Relaxed structures: Ge5Si

One point defect at a time was put into Ge5Si: Si vacancy; H interstitial. The perfect cell has 30 atoms. Its lattice was held, and the atoms relaxed.

A neutral Si vacancy in Ge5Si (Cm), 30-atom cell, spin-polarized, relaxed in PBE (GPAW):
29
Lattice="6.0625 6.0578 -2.8534 -6.0625 6.0578 2.8534 8.0833 0 5.7068" pbc="T T T"
Ge 4.054 4.084 -1.34
Ge 4.054 8.031 -1.34
Ge 0.018 6.058 0.004
Ge 7.918 6.058 0.219
Ge 4.229 6.058 0.258
Si -2.028 6.058 1.403
Si 2.044 6.058 1.408
Si 10.084 6.058 1.429
Ge 1.992 1.98 1.479
Ge 1.992 10.135 1.479
Ge 6.06 4.297 2.614
Ge 6.06 7.819 2.614
Ge -2.02 4.103 2.844
Ge 2.02 4.08 2.831
Ge 10.139 4.08 2.847
Ge -2.02 8.013 2.844
Ge 2.02 8.035 2.831
Ge 10.139 8.036 2.847
Ge 4.103 4.062 4.227
Ge 8.029 4.053 4.206
Ge 4.103 8.054 4.227
Ge 8.029 8.063 4.206
Ge -0.002 4.01 4.294
Ge -0.002 8.106 4.294
Ge 8.059 2.005 5.693
Ge 4.026 6.058 5.73
Ge 8.059 10.111 5.693
Ge -0.004 6.058 5.763
Si 2.01 6.058 7.15

A neutral H interstitial in Ge5Si (Cm), 30-atom cell, relaxed in PBE (GPAW):
31
Lattice="6.0625 6.0578 -2.8534 -6.0625 6.0578 2.8534 8.0833 0 5.7068" pbc="T T T"
Ge 4.099 4.02 -1.37
Ge 4.099 8.096 -1.37
Ge 7.712 6.058 -0.222
Ge 0.022 6.058 0.076
Ge 4.005 6.058 0.054
H 9.176 6.058 0.751
Ge 2.026 2.088 1.383
Si -1.979 6.058 1.447
Si 5.976 6.058 1.446
Ge 2.026 10.027 1.383
Si 2.02 6.058 1.459
Si 10.479 6.058 1.687
Ge 6.09 4.08 2.837
Ge 6.09 8.036 2.837
Ge 10.17 4.017 2.913
Ge -1.966 4.101 2.872
Ge 2.047 4.084 2.871
Ge -1.966 8.014 2.872
Ge 2.047 8.031 2.871
Ge 10.17 8.099 2.913
Ge 0.038 4.05 4.324
Ge 4.085 4.051 4.297
Ge 8.099 4.073 4.286
Ge 8.099 8.042 4.286
Ge 0.038 8.065 4.324
Ge 4.085 8.064 4.297
Ge 8.09 2.008 5.673
Ge 8.09 10.108 5.673
Ge 0.146 6.058 5.786
Ge 4.103 6.058 5.775
Si 2.116 6.058 7.172
